MgB2Br8 (P-3m1)

The starting structure is that of MgAl2H8 (P-3m1), with Al replaced by B and H replaced by Br.

How was it computed?
PBE+D3(BJ): plane-wave DFT (VASP), gave the structure
HSE06@PBE: hybrid DFT (GPAW), at the PBE+D3(BJ) geometry
PET-OMat-S+D3(BJ): machine-learned potential, relaxed for itself

Computing times, on virtual CPUs of a shared server
Method | k-points | One run
PBE+D3(BJ) (VASP) | 5×5×3 | not given
rSCAN (Quantum ESPRESSO) | 5×5×3 | 17 min on 2 CPUs
HSE06@PBE (GPAW) | 3×3×2 | not given
PET-OMat-S+D3(BJ) | n/a | under 1 s on 1 CPU
One run is the wall time to compute the 11-atom cell from scratch, at fixed geometry with those k-points, plus any analysis of its bands, orbitals and charges, which differs between methods.

A machine-learned potential finds that this structure, once disturbed, distorts and gains at least 128 meV per atom. The formation energy's elemental references include the Br2 molecule.

Where are the atoms?
data_MgB2Br8
_symmetry_space_group_name_H-M 'P-3m1'
_symmetry_Int_Tables_number 164
_cell_length_a 6.89
_cell_length_b 6.89
_cell_length_c 8.096
_cell_angle_alpha 90
_cell_angle_beta 90
_cell_angle_gamma 120
loop_
_atom_site_label
_atom_site_fract_x
_atom_site_fract_y
_atom_site_fract_z
B1 0.6667 0.3333 0.298
Mg1 0 0 0
Br1 0.3373 0.1687 0.2235
Br2 0.3333 0.6667 0.4606

What does the calculation predict?
Method | Band gap (eV) | Formation energy (eV/atom) | Volume per atom (Å³) | Harmonic-mean electron mass (m_e)
PBE+D3(BJ) | 2.12 | −0.754 | 30.26 | 0.577
HSE06@PBE | 3.29 | n/a | n/a | n/a
PET-OMat-S+D3(BJ) | n/a | −0.807 | 30.12 | n/a

In PBE+D3(BJ) the gap is nearly direct; the valence edge is mainly Br p.

What is known of its stability?
At 0 K, PBE+D3(BJ) finds it unstable, with imaginary vibration at the zone centre (down to 53i cm⁻¹).